Relaxed structures: TaAl3

A uniaxial stress strained TaAl3 along [001]. Positive strain is tensile. The atoms and the rest of the lattice relaxed, so that the only stress is the imposed one.

TaAl3 (I4/mmm), -2% uniaxial strain along [001], relaxed in PBE (GPAW):
{"group": "I4/mmm", "cell": {"a": 3.875, "c": 8.402}, "sites": [["Al", "2b", 0, 0, 0.5], ["Al", "4d", 0, 0.5, 0.25], ["Ta", "2a", 0, 0, 0]]}

TaAl3 (I4/mmm), -1% uniaxial strain along [001], relaxed in PBE (GPAW):
{"group": "I4/mmm", "cell": {"a": 3.868, "c": 8.488}, "sites": [["Al", "2b", 0, 0, 0.5], ["Al", "4d", 0, 0.5, 0.25], ["Ta", "2a", 0, 0, 0]]}

TaAl3 (I4/mmm), +1% uniaxial strain along [001], relaxed in PBE (GPAW):
{"group": "I4/mmm", "cell": {"a": 3.855, "c": 8.659}, "sites": [["Al", "2b", 0, 0, 0.5], ["Al", "4d", 0, 0.5, 0.25], ["Ta", "2a", 0, 0, 0]]}

TaAl3 (I4/mmm), +2% uniaxial strain along [001], relaxed in PBE (GPAW):
{"group": "I4/mmm", "cell": {"a": 3.85, "c": 8.745}, "sites": [["Al", "2b", 0, 0, 0.5], ["Al", "4d", 0, 0.5, 0.25], ["Ta", "2a", 0, 0, 0]]}

TaAl3 (I4/mmm), +2% uniaxial strain along [001], other dimensions held, relaxed in PBE (GPAW):
{"group": "I4/mmm", "cell": {"a": 3.861, "c": 8.745}, "sites": [["Al", "2b", 0, 0, 0.5], ["Al", "4d", 0, 0.5, 0.25], ["Ta", "2a", 0, 0, 0]]}
